Relaxed structures: Ti2Te3S

Biaxial strain was applied to a sheet of Ti2Te3S in its plane. Positive strain is tensile. Only the atoms relaxed in the strained cells.

A sheet of Ti2Te3S, -3% biaxial strain in its plane, relaxed in PBEsol (Quantum ESPRESSO):
6
Lattice="6.083 0 0 0 3.3021 0 0 0 16.6758" pbc="T T F"
Te 0.943 1.651 6.415
Te 3.991 0 6.505
Ti 1.981 0 8.422
Ti 5.151 1.651 8.414
S 0.984 1.651 9.777
Te 3.996 0 10.294

A sheet of Ti2Te3S, -1.5% biaxial strain in its plane, relaxed in PBEsol (Quantum ESPRESSO):
6
Lattice="6.177 0 0 0 3.3532 0 0 0 16.6758" pbc="T T F"
Te 0.962 1.677 6.427
Te 4.056 0 6.532
Ti 2.004 0 8.423
Ti 5.235 1.677 8.415
S 0.998 1.677 9.761
Te 4.054 0 10.268

A sheet of Ti2Te3S, +1.5% biaxial strain in its plane, relaxed in PBEsol (Quantum ESPRESSO):
6
Lattice="6.3652 0 0 0 3.4553 0 0 0 16.6758" pbc="T T F"
Te 1.006 1.728 6.453
Te 4.194 0 6.594
Ti 2.059 0 8.429
Ti 5.392 1.728 8.413
S 1.019 1.728 9.724
Te 4.167 0 10.214

A sheet of Ti2Te3S, +3% biaxial strain in its plane, relaxed in PBEsol (Quantum ESPRESSO):
6
Lattice="6.4592 0 0 0 3.5063 0 0 0 16.6758" pbc="T T F"
Te 1.033 1.753 6.465
Te 4.263 0 6.625
Ti 2.086 0 8.437
Ti 5.465 1.753 8.409
S 1.028 1.753 9.707
Te 4.225 0 10.184
